Relaxed structures: RbH2PO4

One point defect at a time was put into RbH2PO4: H vacancy; Rb vacancy. The perfect cell has 32 atoms. Its lattice was held, and the atoms relaxed.

RbH2PO4 (Fdd2), relaxed in r2SCAN:
{"group": "Fdd2", "cell": {"a": 10.731, "b": 10.893, "c": 7.279}, "sites": [["H", "16b", 0.0707, 0.2095, 0.6332], ["O", "16b", 0.029, 0.3857, 0.1274], ["O", "16b", 0.1139, 0.0287, 0.3858], ["P", "8a", 0, 0, 0.5174], ["Rb", "8a", 0, 0, 0.9986]]}

A neutral H vacancy in RbH2PO4 (Fdd2), 32-atom cell, spin-polarized, relaxed in r2SCAN:
31
Lattice="0 0 7.2789 -5.3655 5.4464 0 -5.3655 -5.4464 0" pbc="T T T"
Rb -10.697 -0.023 0.028
H -7.295 -0.434 0.842
O -4.174 -0.359 0.813
O -6.607 0.316 0.81
H -3.486 0.378 0.834
O -8.365 -1.516 0.874
O -2.348 1.449 0.922
P -8.036 -2.733 1.702
Rb -7.978 2.74 1.862
O -6.806 -2.382 2.632
O -3.888 2.321 2.597
O -5.045 -4.167 2.742
H -6.099 -3.144 2.682
O -5.683 4.24 2.688
P -10.717 0.008 3.514
Rb -5.378 0.034 3.64
H -1.9 -0.424 4.51
O -9.493 -0.309 4.468
O -1.202 0.323 4.494
H -8.799 0.45 4.496
O -3 -1.467 4.558
O -7.733 1.49 4.554
P -2.684 -2.713 5.351
Rb -2.728 2.718 5.412
O -3.903 -3.034 6.314
H -4.615 -2.3 6.311
O -5.718 -1.254 6.329
O -5.05 1.229 6.345
H -6.13 2.296 6.32
O -6.826 3.045 6.312
P -5.39 -0.016 7.126

A neutral H vacancy in RbH2PO4 (Fdd2), 32-atom cell, spin-polarized, relaxed in PBEsol:
31
Lattice="0 0 7.2302 -5.363 5.427 0 -5.363 -5.427 0" pbc="T T T"
Rb -10.703 -0.006 0.012
O -8.345 -1.496 0.846
H -7.351 -0.522 0.828
O -4.159 -0.318 0.824
O -6.628 0.274 0.807
H -3.442 0.469 0.846
O -2.41 1.436 0.922
P -2.717 2.71 1.729
Rb -7.972 2.724 1.816
O -6.817 -2.394 2.637
O -3.936 2.404 2.642
O -5.06 -4.151 2.7
H -6.09 -3.179 2.659
O -5.611 4.204 2.653
P -10.687 0.009 3.522
Rb -5.357 0.048 3.586
O -2.954 -1.462 4.49
H -1.943 -0.516 4.465
O -9.468 -0.271 4.47
O -1.211 0.279 4.457
H -8.712 0.533 4.476
O -7.753 1.46 4.508
P -2.678 -2.707 5.333
Rb -2.726 2.71 5.371
O -3.914 -2.992 6.27
H -4.661 -2.21 6.259
O -5.669 -1.264 6.267
O -5.085 1.24 6.288
H -6.071 2.207 6.275
O -6.805 3.002 6.272
P -5.388 -0.017 7.103

A neutral Rb vacancy in RbH2PO4 (Fdd2), 32-atom cell, spin-polarized, relaxed in r2SCAN:
31
Lattice="0 0 7.2789 -5.3655 5.4464 0 -5.3655 -5.4464 0" pbc="T T T"
O -6.78 0.36 0.745
H -7.425 -0.411 0.819
O -8.33 -1.678 0.93
O -4.355 -0.349 0.915
H -3.143 0.68 1.018
O -2.369 1.308 1.11
Rb -2.713 -2.607 1.65
P -2.696 2.63 1.912
O -5.023 -4.211 2.744
H -5.791 -3.508 2.692
O -6.804 -2.48 2.718
O -3.913 2.381 2.796
H -4.874 3.456 2.78
O -5.63 4.174 2.797
P -10.692 -0.001 3.622
Rb -5.442 0 3.606
O -2.963 -1.405 4.437
O -7.768 1.541 4.423
H -1.969 -0.472 4.469
O -9.425 -0.279 4.454
O -1.218 0.307 4.451
H -8.727 0.528 4.479
P -2.694 -2.665 5.245
Rb -2.7 2.653 5.565
O -3.932 -2.97 6.163
H -4.639 -2.249 6.193
O -6.85 3.08 6.203
O -5.785 -1.2 6.3
H -6.163 2.342 6.275
O -5.09 1.227 6.398
P -5.466 -0.015 7.202

A neutral Rb vacancy in RbH2PO4 (Fdd2), 32-atom cell, spin-polarized, relaxed in PBEsol:
31
Lattice="0 0 7.2302 -5.363 5.427 0 -5.363 -5.427 0" pbc="T T T"
H -7.419 -0.469 0.83
O -6.74 0.33 0.772
O -8.296 -1.607 0.91
O -4.284 -0.315 0.893
H -3.165 0.671 0.972
O -2.382 1.344 1.036
Rb -2.715 -2.635 1.647
P -2.694 2.646 1.87
O -5.026 -4.178 2.734
H -5.816 -3.469 2.689
O -6.804 -2.465 2.712
H -4.867 3.439 2.745
O -3.925 2.395 2.753
O -5.651 4.16 2.76
P -10.703 0 3.609
Rb -5.417 0.009 3.573
O -2.96 -1.418 4.404
H -2.006 -0.511 4.446
O -9.432 -0.291 4.439
O -1.244 0.308 4.436
O -7.775 1.499 4.406
H -8.704 0.545 4.455
P -2.701 -2.677 5.241
Rb -2.693 2.669 5.516
O -3.95 -2.966 6.148
H -4.672 -2.214 6.165
O -5.734 -1.205 6.246
H -6.13 2.287 6.248
O -6.852 3.04 6.197
O -5.099 1.251 6.334
P -5.437 -0.005 7.155
